WRuCo6 (P-6m2)

This crystal was modelled from WMoCo6 (P-6m2; itself made from WCo3 by substitution) by replacing Mo by Ru.

Structure relaxed by PBE in the program Quantum ESPRESSO. Also run on that structure: all-electron WC (FLEUR). Relaxed separately: the machine-learned potential MACE-MPA-0 and PBEsol (VASP).

Computing times, on virtual CPUs of a shared server
Method | k-points | One run
PBE (Quantum ESPRESSO) | 9×9×9 | 3.9 min on 8 CPUs
PBEsol (VASP) | 9×9×9 | not given
WC (FLEUR) | 9×9×9 | not given
MACE-MPA-0 | n/a | under 1 s on 1 CPU
One run is the wall time to compute the 8-atom cell from scratch, at fixed geometry with those k-points, plus any analysis of its bands, orbitals and charges, which differs between methods.

The density of states is a broadened average over interpolated bands, and can be 20% or more from the value at the Fermi level itself. The spins were started parallel, and another order may lie lower.

Property | PBE | MACE-MPA-0 | PBEsol | WC
Formation energy (eV/atom) | 0.059 | 0.041 | −0.009 | n/a
Spin moment per atom (μB) | 0.52 | n/a | 0.41 | 0.45
Volume per atom (Å³) | 11.46 | 11.57 | 11.00 | n/a
Bulk modulus (GPa) | n/a | 242 | n/a | n/a
Density of states at E_F (states/eV per atom) | 1.06 | n/a | 1.10 | 1.11

It has no band gap in PBE, and the states at the Fermi level are mainly Co d.

At 0 K, MACE-MPA-0 finds no imaginary vibration in a supercell of 64 atoms. In PBE it is unstable against its elements.

Hexagonal, P-6m2 (No. 187), with a = 5.091 Å, c = 4.083 Å
Co 3j (0.3319, 0.1660, 0), 3k (0.1614, 0.3228, 1/2)
Ru 1f (2/3, 1/3, 1/2)
W 1c (1/3, 2/3, 0)